Monoclinic InGa3As2Sb2 from first principles

The starting structure is that of GaSb (F-43m), with 1/2 of the Sb replaced by As and 1/4 of the Ga replaced by In in one ordered arrangement.

The geometry is from PBEsol (our DFT code, 420 eV cutoff) under symmetry constraints. Values from the machine-learned potential SevenNet-0 follow a separate relaxation.

Computing times, on virtual CPUs of a shared Intel Xeon (Granite Rapids) server
Method | k-points | One run
PBEsol (our DFT code) | 6×6×3 | 2 min on 1 CPU
SCAN (VASP) | 6×6×3 | not given
HSE06 (VASP) | 3×3×2 | not given
SevenNet-0 | n/a | under 1 s on 1 CPU
One run is the wall time to compute the 8-atom cell from scratch, at fixed geometry with those k-points, plus any analysis of its bands, orbitals and charges, which differs between methods.

The crystal is monoclinic (Cm). Its primitive cell in extended XYZ format, in Å:
8
Lattice="7.0251 -2.1205 0.0067 7.0251 2.1205 0.0067 -1.2704 0 7.2259" pbc="T T T"
Ga 0.06 0 0.085
Ga 6.329 0 3.548
Ga 2.654 0 5.319
As 7.539 0 1.381
As 3.884 0 3.224
In 10.122 0 1.904
Sb 0.036 0 4.946
Sb 10.277 0 6.734

In has 3 As at 2.62 to 2.64 and 1 Sb at 2.79 Å.

Method | Formation energy (eV/atom) | Volume per atom (Å³) | Bulk modulus (GPa)
PBEsol | −0.172 | 26.91 | 56
SevenNet-0 | −0.210 | 28.27 | 43

It has no band gap in PBEsol.

At 0 K, PBEsol finds no imaginary vibration at the zone centre.